Relaxed structures: Y4Zn3Sn

The amount of Cd in Y4Zn3Sn was varied, by putting it in place of one Sn atom in cells of 56 and 32 atoms. In each cell the atoms and the lattice relaxed.

Y4Zn3Sn (R-3m), relaxed in r2SCAN+D3(BJ)-ATM:
{"group": "R-3m", "cell": {"a": 5.074, "c": 25.109}, "sites": [["Sn", "3b", 0, 0, 0.5], ["Y", "6c", 0, 0, 0.121], ["Y", "6c", 0, 0, 0.3716], ["Zn", "3a", 0, 0, 0], ["Zn", "6c", 0, 0, 0.2545]]}

Y4Zn3Sn (R-3m), relaxed in HSE06:
{"group": "R-3m", "cell": {"a": 5.113, "c": 25.328}, "sites": [["Sn", "3b", 0, 0, 0.5], ["Y", "6c", 0, 0, 0.1215], ["Y", "6c", 0, 0, 0.3721], ["Zn", "3a", 0, 0, 0], ["Zn", "6c", 0, 0, 0.2555]]}

Cd substituting for Sn in Y4Zn3Sn (R-3m), 14.3% Cd, relaxed in r2SCAN:
{"group": "R-3", "cell": {"a": 13.489, "c": 25.219}, "sites": [["Cd", "3b", 0, 0, 0.5], ["Sn", "18f", 0.0466, 0.8097, 0.1668], ["Y", "6c", 0, 0, 0.1208], ["Y", "6c", 0, 0, 0.3718], ["Y", "18f", 0.047, 0.809, 0.7872], ["Y", "18f", 0.0476, 0.8093, 0.5451], ["Y", "18f", 0.0481, 0.8094, 0.0383], ["Y", "18f", 0.0484, 0.8093, 0.2953], ["Zn", "3a", 0, 0, 0], ["Zn", "6c", 0, 0, 0.2548], ["Zn", "18f", 0.0461, 0.814, 0.414], ["Zn", "18f", 0.0474, 0.8093, 0.9214], ["Zn", "18f", 0.0486, 0.8108, 0.6661]]}

Cd substituting for Sn in Y4Zn3Sn (R-3m), 14.3% Cd, relaxed in PBEsol:
{"group": "R-3", "cell": {"a": 13.334, "c": 24.885}, "sites": [["Cd", "3a", 0, 0, 0], ["Sn", "18f", 0.0467, 0.237, 0.6667], ["Y", "6c", 0, 0, 0.1284], ["Y", "6c", 0, 0, 0.379], ["Y", "18f", 0.047, 0.238, 0.2874], ["Y", "18f", 0.0476, 0.2383, 0.045], ["Y", "18f", 0.0481, 0.2386, 0.5383], ["Y", "18f", 0.0483, 0.239, 0.7953], ["Zn", "3b", 0, 0, 0.5], ["Zn", "6c", 0, 0, 0.2462], ["Zn", "18f", 0.0462, 0.2328, 0.9148], ["Zn", "18f", 0.0475, 0.2382, 0.4203], ["Zn", "18f", 0.0485, 0.2378, 0.1662]]}

Cd substituting for Sn in Y4Zn3Sn (R-3m), 14.3% Cd, relaxed in r2SCAN+D3(BJ)-ATM:
{"group": "R-3", "cell": {"a": 13.43, "c": 25.089}, "sites": [["Cd", "3b", 0, 0, 0.5], ["Sn", "18f", 0.0466, 0.8097, 0.1667], ["Y", "6c", 0, 0, 0.1208], ["Y", "6c", 0, 0, 0.3717], ["Y", "18f", 0.047, 0.809, 0.7872], ["Y", "18f", 0.0475, 0.8093, 0.5451], ["Y", "18f", 0.0481, 0.8095, 0.0382], ["Y", "18f", 0.0484, 0.8093, 0.2954], ["Zn", "3a", 0, 0, 0], ["Zn", "6c", 0, 0, 0.2545], ["Zn", "18f", 0.046, 0.8138, 0.4144], ["Zn", "18f", 0.0474, 0.8093, 0.921], ["Zn", "18f", 0.0486, 0.8109, 0.6661]]}

Cd substituting for Sn in Y4Zn3Sn (R-3m), 14.3% Cd, relaxed in HSE06:
{"group": "R-3", "cell": {"a": 13.541, "c": 25.316}, "sites": [["Cd", "3a", 0, 0, 0], ["Sn", "18f", 0.0466, 0.2368, 0.6667], ["Y", "6c", 0, 0, 0.1279], ["Y", "6c", 0, 0, 0.3788], ["Y", "18f", 0.047, 0.2381, 0.2878], ["Y", "18f", 0.0476, 0.2387, 0.0448], ["Y", "18f", 0.0482, 0.2386, 0.5388], ["Y", "18f", 0.0484, 0.239, 0.7948], ["Zn", "3b", 0, 0, 0.5], ["Zn", "6c", 0, 0, 0.2447], ["Zn", "18f", 0.0462, 0.2323, 0.9134], ["Zn", "18f", 0.0476, 0.2381, 0.422], ["Zn", "18f", 0.0485, 0.2378, 0.1663]]}

Cd substituting for Sn in Y4Zn3Sn (R-3m), 25% Cd, relaxed in r2SCAN:
{"group": "R-3m", "cell": {"a": 10.204, "c": 25.165}, "sites": [["Cd", "3a", 0, 0, 0], ["Sn", "9e", 0, 0.5, 0], ["Y", "6c", 0, 0, 0.1283], ["Y", "6c", 0, 0, 0.3792], ["Y", "18h", 0.0002, 0.5001, 0.1288], ["Y", "18h", 0.0006, 0.5003, 0.6211], ["Zn", "3b", 0, 0, 0.5], ["Zn", "6c", 0, 0, 0.2458], ["Zn", "9d", 0, 0.5, 0.5], ["Zn", "18h", 0.0075, 0.5037, 0.7523]]}

Cd substituting for Sn in Y4Zn3Sn (R-3m), 25% Cd, relaxed in PBEsol:
{"group": "R-3m", "cell": {"a": 10.084, "c": 24.85}, "sites": [["Cd", "3a", 0, 0, 0], ["Sn", "9e", 0, 0.5, 0], ["Y", "6c", 0, 0, 0.1284], ["Y", "6c", 0, 0, 0.379], ["Y", "18h", 0, 0.5, 0.1287], ["Y", "18h", 0.0004, 0.5002, 0.6212], ["Zn", "3b", 0, 0, 0.5], ["Zn", "6c", 0, 0, 0.2468], ["Zn", "9d", 0, 0.5, 0.5], ["Zn", "18h", 0.0063, 0.5032, 0.7518]]}

Cd substituting for Sn in Y4Zn3Sn (R-3m), 25% Cd, relaxed in r2SCAN+D3(BJ)-ATM:
{"group": "R-3m", "cell": {"a": 10.16, "c": 25.037}, "sites": [["Cd", "3a", 0, 0, 0], ["Sn", "9e", 0, 0.5, 0], ["Y", "6c", 0, 0, 0.1284], ["Y", "6c", 0, 0, 0.3792], ["Y", "18h", 0.0001, 0.5001, 0.1288], ["Y", "18h", 0.0006, 0.5003, 0.6211], ["Zn", "3b", 0, 0, 0.5], ["Zn", "6c", 0, 0, 0.2462], ["Zn", "9d", 0, 0.5, 0.5], ["Zn", "18h", 0.0073, 0.5037, 0.7521]]}

Cd substituting for Sn in Y4Zn3Sn (R-3m), 25% Cd, relaxed in HSE06:
{"group": "R-3m", "cell": {"a": 10.244, "c": 25.285}, "sites": [["Cd", "3a", 0, 0, 0], ["Sn", "9e", 0, 0.5, 0], ["Y", "6c", 0, 0, 0.1279], ["Y", "6c", 0, 0, 0.3787], ["Y", "18h", 0.0001, 0.5001, 0.1283], ["Y", "18h", 0.0002, 0.5001, 0.6215], ["Zn", "3b", 0, 0, 0.5], ["Zn", "6c", 0, 0, 0.2451], ["Zn", "9d", 0, 0.5, 0.5], ["Zn", "18h", 0.0077, 0.5039, 0.7531]]}
